Relaxed structures: Ba2ScTaO6

One point defect at a time was put into Ba2ScTaO6: Sc-on-Ba antisite; O interstitial; Ta interstitial. The perfect cell has 30 atoms. Its lattice was held, and the atoms relaxed.

Ba2ScTaO6 (Amm2), relaxed in r2SCAN+rVV10:
{"group": "Amm2", "cell": {"a": 8.28, "b": 5.795, "c": 5.8}, "sites": [["Ba", "4c", 0.2706, 0, 0.0027], ["O", "4c", 0.2342, 0, 0.5114], ["O", "4d", 0, 0.2483, 0.2593], ["O", "4e", 0.5, 0.2495, 0.2561], ["Sc", "2b", 0.5, 0, 0.5061], ["Ta", "2a", 0, 0, 0.4926]]}

A neutral Sc-on-Ba antisite in Ba2ScTaO6 (Amm2), 30-atom cell, relaxed in r2SCAN:
30
Lattice="-5.8254 0 -0.0117 0.0167 0 -8.3056 -2.9127 -8.7254 -0.0059" pbc="T T T"
O -2.906 -5.761 -8.191
O -5.818 -2.964 -8.197
O -2.499 0 -8.199
O -7.202 -7.275 -6.314
Ta -2.855 -5.849 -6.268
Ta -5.768 -2.876 -6.274
O -4.29 -1.45 -6.308
Ta -2.843 0 -6.301
O -7.214 -4.368 -6.203
O -4.301 -4.357 -6.197
O -4.321 -7.237 -6.143
O -1.408 -1.488 -6.137
O -2.803 -5.861 -4.256
O -5.716 -2.864 -4.262
Ba -5.793 0 -4.344
O -2.943 0 -4.252
Ba -5.757 -5.778 -4.155
Ba -2.844 -2.947 -4.149
Sc -2.871 -5.766 -2.1
O -7.222 -4.385 -2.115
O -4.309 -4.34 -2.109
Sc -5.784 -2.959 -2.106
Sc -2.974 0 -2.117
O -4.28 -7.373 -2.032
O -1.368 -1.352 -2.026
O -7.429 -7.418 -1.815
O -4.517 -1.307 -1.809
Sc -0.186 0 -1.032
Ba -5.795 -5.833 -0.077
Ba -2.882 -2.892 -0.071

A neutral Sc-on-Ba antisite in Ba2ScTaO6 (Amm2), 30-atom cell, relaxed in PBEsol:
30
Lattice="-5.7818 0 -0.0116 0.0166 0 -8.261 -2.8909 -8.6666 -0.0058" pbc="T T T"
O -2.898 -5.704 -8.156
O -5.789 -2.963 -8.162
O -2.381 0 -8.166
O -7.142 -7.23 -6.308
O -4.251 -1.436 -6.302
Ta -2.818 0 -6.27
Ta -2.831 -5.805 -6.233
O -7.154 -4.341 -6.156
O -4.263 -4.326 -6.15
Ta -5.722 -2.861 -6.238
O -4.289 -7.187 -6.088
O -1.398 -1.48 -6.082
Ba -5.758 0 -4.32
O -2.761 -5.833 -4.225
O -5.652 -2.834 -4.23
O -2.945 0 -4.23
Ba -5.706 -5.733 -4.134
Ba -2.815 -2.934 -4.128
Sc -2.848 -5.733 -2.091
O -7.159 -4.363 -2.112
O -4.268 -4.303 -2.106
Sc -5.739 -2.933 -2.097
Sc -2.976 0 -2.11
O -4.268 -7.315 -2.049
O -1.377 -1.351 -2.043
O -7.387 -7.37 -1.762
O -4.496 -1.297 -1.756
Sc -0.239 0 -1.011
Ba -5.753 -5.791 -0.088
Ba -2.862 -2.876 -0.082

A neutral Sc-on-Ba antisite in Ba2ScTaO6 (Amm2), 30-atom cell, relaxed in r2SCAN+rVV10:
30
Lattice="-5.8 0 -0.0117 0.0167 0 -8.28 -2.9 -8.6921 -0.0058" pbc="T T T"
O -2.903 -5.741 -8.172
O -5.803 -2.951 -8.178
O -2.418 0 -8.182
O -7.169 -7.253 -6.316
Ta -2.842 -5.826 -6.25
Ta -5.742 -2.866 -6.256
O -4.269 -1.439 -6.31
Ta -2.828 0 -6.285
O -7.18 -4.353 -6.184
O -4.28 -4.339 -6.178
O -4.304 -7.208 -6.113
O -1.404 -1.484 -6.107
Ba -5.773 0 -4.315
O -2.78 -5.845 -4.242
O -5.68 -2.847 -4.248
O -2.943 0 -4.243
Ba -5.729 -5.757 -4.137
Ba -2.829 -2.935 -4.131
Sc -2.858 -5.749 -2.094
O -7.187 -4.371 -2.111
O -4.287 -4.321 -2.105
Sc -5.758 -2.943 -2.1
Sc -2.972 0 -2.11
O -4.271 -7.34 -2.043
O -1.371 -1.352 -2.038
O -7.402 -7.39 -1.785
O -4.502 -1.302 -1.779
Sc -0.219 0 -1
Ba -5.77 -5.807 -0.082
Ba -2.87 -2.885 -0.076

A neutral O interstitial in Ba2ScTaO6 (Amm2), 30-atom cell, relaxed in r2SCAN:
{"group": "P2/m", "cell": {"a": 5.825, "b": 8.306, "c": 9.199, "beta": 108.46}, "sites": [["Ba", "2j", 0.5, 0.2309, 0], ["Ba", "4o", 0.1414, 0.2397, 0.3216], ["O", "1c", 0, 0, 0.5], ["O", "1f", 0, 0.5, 0.5], ["O", "1h", 0.5, 0.5, 0.5], ["O", "2i", 0, 0.2649, 0], ["O", "2l", 0.5, 0.0866, 0.5], ["O", "2m", 0.1772, 0, 0.8373], ["O", "2m", 0.327, 0, 0.173], ["O", "2n", 0.1687, 0.5, 0.8382], ["O", "2n", 0.3295, 0.5, 0.1689], ["O", "4o", 0.3269, 0.2694, 0.6779], ["Sc", "1a", 0, 0, 0], ["Sc", "2m", 0.335, 0, 0.6678], ["Ta", "1b", 0, 0.5, 0], ["Ta", "2n", 0.3385, 0.5, 0.6663]]}

A neutral O interstitial in Ba2ScTaO6 (Amm2), 30-atom cell, relaxed in PBEsol:
{"group": "P2/m", "cell": {"a": 5.782, "b": 8.261, "c": 9.136, "beta": 108.45}, "sites": [["Ba", "2j", 0.5, 0.23, 0], ["Ba", "4o", 0.1405, 0.2391, 0.3209], ["O", "1c", 0, 0, 0.5], ["O", "1f", 0, 0.5, 0.5], ["O", "1h", 0.5, 0.5, 0.5], ["O", "2i", 0, 0.2634, 0], ["O", "2l", 0.5, 0.0868, 0.5], ["O", "2m", 0.1785, 0, 0.8379], ["O", "2m", 0.326, 0, 0.1738], ["O", "2n", 0.1688, 0.5, 0.8378], ["O", "2n", 0.3292, 0.5, 0.1689], ["O", "4o", 0.3265, 0.2677, 0.6786], ["Sc", "1a", 0, 0, 0], ["Sc", "2m", 0.3351, 0, 0.6677], ["Ta", "1b", 0, 0.5, 0], ["Ta", "2n", 0.3381, 0.5, 0.6663]]}

A neutral O interstitial in Ba2ScTaO6 (Amm2), 30-atom cell, relaxed in r2SCAN+rVV10:
{"group": "P2/m", "cell": {"a": 5.8, "b": 8.28, "c": 9.163, "beta": 108.45}, "sites": [["Ba", "2j", 0.5, 0.231, 0], ["Ba", "4o", 0.1417, 0.2399, 0.3217], ["O", "1c", 0, 0, 0.5], ["O", "1f", 0, 0.5, 0.5], ["O", "1h", 0.5, 0.5, 0.5], ["O", "2i", 0, 0.2645, 0], ["O", "2l", 0.5, 0.0868, 0.5], ["O", "2m", 0.1777, 0, 0.8375], ["O", "2m", 0.3266, 0, 0.1734], ["O", "2n", 0.1694, 0.5, 0.8382], ["O", "2n", 0.3292, 0.5, 0.1688], ["O", "4o", 0.3272, 0.2687, 0.6778], ["Sc", "1a", 0, 0, 0], ["Sc", "2m", 0.3351, 0, 0.6677], ["Ta", "1b", 0, 0.5, 0], ["Ta", "2n", 0.3383, 0.5, 0.6664]]}

A neutral Ta interstitial in Ba2ScTaO6 (Amm2), 30-atom cell, relaxed in r2SCAN:
31
Lattice="-5.8254 0 -0.0117 0.0167 0 -8.3056 -2.9127 -8.7254 -0.0059" pbc="T T T"
Ba -2.91 -2.984 -8.3
Ba -5.784 -0.035 -8.301
O -2.899 -0.033 -8.287
O -2.856 -5.827 -8.218
O -5.833 -2.959 -8.19
O -4.354 -7.293 -6.395
O -7.297 -7.319 -6.191
Ta -2.934 -5.899 -6.232
O -4.405 -4.414 -6.215
O -1.472 -4.364 -6.172
Ta -5.821 -2.942 -6.238
O -4.346 -1.557 -6.203
O -1.399 -1.498 -6.215
Ta -2.858 -0.017 -6.182
Sc -4.424 -7.357 -4.255
O -2.97 -5.812 -4.169
O -5.822 -2.943 -4.191
Ba -5.456 -0.409 -4.075
O -2.912 -0.193 -4.065
Ba -6.217 -5.484 -4.001
Ba -2.94 -3 -4.045
O -7.241 -7.378 -2.074
O -4.413 -7.346 -2.044
Sc -2.97 -5.829 -1.988
O -4.447 -4.432 -2.02
O -1.534 -4.337 -2.049
Sc -5.837 -2.962 -1.967
O -4.287 -1.5 -1.987
O -1.439 -1.413 -1.994
Ta -2.886 -0.056 -1.985
Ba -5.863 -5.84 -0.022

A neutral Ta interstitial in Ba2ScTaO6 (Amm2), 30-atom cell, relaxed in PBEsol:
31
Lattice="-5.7818 0 -0.0116 0.0166 0 -8.261 -2.8909 -8.6666 -0.0058" pbc="T T T"
Ba -5.748 -0.032 -8.27
O -2.826 -5.785 -8.17
O -5.795 -2.939 -8.155
O -2.887 -0.042 -8.241
O -4.331 -7.255 -6.345
O -7.239 -7.278 -6.152
Ta -2.91 -5.857 -6.189
O -4.367 -4.389 -6.185
Ta -5.779 -2.93 -6.205
O -4.309 -1.543 -6.181
O -1.396 -1.485 -6.18
Ta -2.849 -0.031 -6.165
O -1.463 -4.341 -6.132
Sc -4.378 -7.295 -4.203
O -5.771 -2.928 -4.163
O -2.939 -5.757 -4.132
Ba -5.421 -0.419 -4.054
O -2.893 -0.185 -4.071
Ba -6.175 -5.446 -3.963
Ba -2.92 -2.984 -4.011
O -7.195 -7.317 -2.063
O -4.369 -7.283 -2.005
Sc -2.942 -5.792 -1.976
O -4.416 -4.404 -2.005
O -1.526 -4.297 -2.039
Sc -5.791 -2.936 -1.959
O -4.258 -1.497 -1.988
O -1.42 -1.403 -1.997
Ta -2.865 -0.047 -1.998
Ba -5.813 -5.801 -0.027
Ba -2.905 -2.966 -0.013

A neutral Ta interstitial in Ba2ScTaO6 (Amm2), 30-atom cell, relaxed in r2SCAN+rVV10:
31
Lattice="-5.8 0 -0.0117 0.0167 0 -8.28 -2.9 -8.6921 -0.0058" pbc="T T T"
Ba -2.896 -2.971 -8.278
Ba -5.76 -0.034 -8.277
O -2.89 -0.035 -8.259
O -2.841 -5.801 -8.194
O -5.806 -2.948 -8.168
O -4.338 -7.264 -6.38
O -7.266 -7.291 -6.171
Ta -2.921 -5.873 -6.212
O -4.385 -4.399 -6.194
O -1.469 -4.346 -6.154
Ta -5.796 -2.931 -6.218
O -4.322 -1.551 -6.185
O -1.393 -1.489 -6.195
Ta -2.846 -0.018 -6.163
Sc -4.404 -7.328 -4.236
O -2.955 -5.786 -4.154
O -5.797 -2.934 -4.174
Ba -5.439 -0.407 -4.063
O -2.901 -0.195 -4.054
Ba -6.186 -5.465 -3.991
Ba -2.926 -2.988 -4.029
O -7.214 -7.347 -2.07
O -4.391 -7.317 -2.025
Sc -2.953 -5.809 -1.984
O -4.428 -4.418 -2.018
O -1.529 -4.319 -2.04
Sc -5.811 -2.95 -1.963
O -4.27 -1.499 -1.98
O -1.429 -1.409 -1.99
Ta -2.874 -0.056 -1.981
Ba -5.836 -5.817 -0.025
